Monoclinic Cu8In2Sb from first principles

This crystal was derived from Ag8Sn2Sb (C2/m) by replacing Sn by In, then replacing Ag by Cu.

Method
The geometry is from PBEsol (VASP, 500 eV cutoff) under symmetry constraints.

Computing times, on virtual CPUs of a shared AMD EPYC server
Method | k-points | One run
PBEsol (VASP) | 6×6×8 | 3.9 min on 4 CPUs
r2SCAN (VASP) | 6×6×8 | 7.6 min on 12 CPUs
One run is the wall time to compute the 11-atom cell from scratch, at fixed geometry with those k-points, plus any analysis of its bands, orbitals and charges, which differs between methods.

A machine-learned potential finds that this structure, once disturbed, distorts and gains at least 35 meV per atom. The density of states is a broadened average over interpolated bands, and can be 20% or more from the value at the Fermi level itself.

Properties
Property | PBEsol
Formation energy (eV/atom) | 0.089
Volume per atom (Å³) | 14.57
Density of states within 0.4 eV of E_F (states/eV per atom) | 0.26

It has no band gap in PBEsol.

Stability
The machine-learned potential SevenNet-0 relaxes the crystal into a higher symmetry, or very nearly so. In PBEsol it is unstable against its elements.

Structure
The crystal is monoclinic (C2/m). Its primitive cell in extended XYZ format, in Å:
11
Lattice="3.4792 -6.5535 -0.3439 3.4792 6.5535 -0.3439 -2.5642 0 3.7671" pbc="T T T"
Cu 3.479 -3.921 -0.344
Cu 3.479 3.921 -0.344
Cu 2.825 0 0.585
Cu 1.57 0 2.495
Cu -0.254 1.715 2.612
Cu 4.648 -1.715 0.467
Cu 4.648 1.715 0.467
Cu -0.254 -1.715 2.612
In 2.197 -2.448 1.54
In 2.197 2.448 1.54
Sb 0 0 0